Crystal record: MgHgTeSe (Pm)

MgHgTeSe was modelled from MgHgTe2 (I-42d) by rearranging the Mg and Hg atoms into a pattern of space group Pmn21, then replacing 50% of the Te by Se in an ordered pattern.

How was it computed?
The geometry is from r2SCAN (VASP, 450 eV cutoff) under symmetry constraints. Single-point runs followed with the hybrid HSE06 (VASP). Values from PBEsol (VASP) follow a separate relaxation.

Computing times, on virtual CPUs of a shared Intel Xeon server
Method | k-points | One run
r2SCAN (VASP) | 5×3×4 | not given
r2SCAN (GPAW) | 5×3×4 | 3.5 min on 8 CPUs
PBEsol (VASP) | 5×3×4 | not given
GLLB-SC (GPAW) | 5×3×4 | 2.5 min on 2 CPUs
LMBJ (VASP) | 5×3×4 | not given
HSE12s (VASP) | 3×2×2 | not given
HSE06 (VASP) | 3×2×2 | not given
One run is the wall time to compute the 8-atom cell from scratch, at fixed geometry with those k-points, plus any analysis of its bands, orbitals and charges, which differs between methods.

Spin-orbit coupling is left out of the properties listed below, though the crystal holds Hg and Te.

Where are the atoms?
The crystal is monoclinic (Pm). Its primitive cell in POSCAR format:
MgHgTeSe
1.0
3.1641 -3.1641 0
6.2787 6.2787 -0.0105
-0.0052 -0.0052 6.2638
Mg Hg Se Te
2 2 2 2
Direct
0.5 0.2447 0.5333
0 0.9996 0.9765
0.5 0.7569 0.505
0 0.5007 0.9895
0 0.2417 0.7433
0 0.7541 0.7538
0.5 0.0104 0.2389
0.5 0.4919 0.2598

What is known of its stability?
At 0 K, PBEsol finds no imaginary vibration at the zone centre. Its r2SCAN energy of mixing from MgHgTe2 and MgHgSe2 in the Pmn21 structure is +14 meV/atom.

What does the calculation predict?
Property | Method and value
Band gap (eV) | r2SCAN gives 0.76, HSE06 gives 1.17, PBEsol gives 0.36
Formation energy (eV/atom) | r2SCAN gives −0.714, PBEsol gives −0.570
Volume per atom (Å³) | r2SCAN gives 31.11, PBEsol gives 30.63
Bulk modulus (GPa) | r2SCAN gives 43, PBEsol gives 43
Harmonic-mean electron mass (m_e) | r2SCAN gives 0.108, PBEsol gives 0.062
Harmonic-mean hole mass (m_e) | r2SCAN gives 0.48, PBEsol gives 0.45

In r2SCAN the gap is nearly direct; the valence edge is mainly Te p and Se p.